Relaxed structures: NaLaHfTiO6

In NaLaHfTiO6, every Na atom was replaced by Li or K. Each began in the structure of NaLaHfTiO6, and the atoms and the lattice relaxed within its symmetry.

NaLaHfTiO6 (F-43m), unstable to distortion according to a learned potential, relaxed in LAK (VASP):
{"group": "F-43m", "cell": {"a": 8.004}, "sites": [["Hf", "4a", 0, 0, 0], ["La", "4c", 0.25, 0.25, 0.25], ["Na", "4d", 0.25, 0.25, 0.75], ["O", "24f", 0, 0, 0.2558], ["Ti", "4b", 0, 0, 0.5]]}

LiLaHfTiO6 (F-43m), unstable to distortion according to a learned potential, relaxed in LAK (VASP):
{"group": "F-43m", "cell": {"a": 7.988}, "sites": [["Hf", "4a", 0, 0, 0], ["La", "4c", 0.25, 0.25, 0.25], ["Li", "4d", 0.25, 0.25, 0.75], ["O", "24f", 0, 0, 0.2559], ["Ti", "4b", 0, 0, 0.5]]}

KLaHfTiO6 (F-43m), unstable to distortion according to a learned potential, relaxed in LAK (VASP):
{"group": "F-43m", "cell": {"a": 8.053}, "sites": [["Hf", "4a", 0, 0, 0], ["K", "4d", 0.25, 0.25, 0.75], ["La", "4c", 0.25, 0.25, 0.25], ["O", "24f", 0, 0, 0.2558], ["Ti", "4b", 0, 0, 0.5]]}
